Tetragonal AgSbZr2O6 from first principles

AgSbZr2O6 was built from CuSbZr2O6 (P4/mmm; itself made from PbTiO3 by substitution) by replacing Cu by Ag.

How was it computed?
PBE: plane-wave DFT (Quantum ESPRESSO), gave the structure
SevenNet-0: machine-learned potential, relaxed for itself

Computing times, on virtual CPUs of a shared server
Method | k-points | One run
PBE (Quantum ESPRESSO) | 6×6×3 | 2.6 min on 2 CPUs
SevenNet-0 | n/a | under 1 s on 1 CPU
One run is the wall time to compute the 10-atom cell from scratch, at fixed geometry with those k-points, plus any analysis of its bands, orbitals and charges, which differs between methods.

A machine-learned potential finds that this structure, once disturbed, distorts and gains at least 212 meV per atom.

Where are the atoms?
data_AgSbZr2O6
_symmetry_space_group_name_H-M 'P4/mmm'
_symmetry_Int_Tables_number 123
_cell_length_a 4.092
_cell_length_b 4.092
_cell_length_c 8.338
_cell_angle_alpha 90
_cell_angle_beta 90
_cell_angle_gamma 90
loop_
_atom_site_label
_atom_site_fract_x
_atom_site_fract_y
_atom_site_fract_z
O1 0 0.5 0.2883
O2 0.5 0.5 0
O3 0.5 0.5 0.5
Ag1 0 0 0
Zr1 0.5 0.5 0.25
Sb1 0 0 0.5

What does the calculation predict?
Band gap (eV): PBE gives 0.61
Formation energy (eV/atom): PBE gives −2.077, SevenNet-0 gives −2.039
Volume per atom (Å³): PBE gives 13.96, SevenNet-0 gives 14.02

In PBE the gap is indirect; the valence edge is mainly O p; the conduction edge is mainly Sb p and Ag s.

What is known of its stability?
At 0 K, SevenNet-0 finds it unstable, with imaginary vibration at the zone centre (down to 266i cm⁻¹).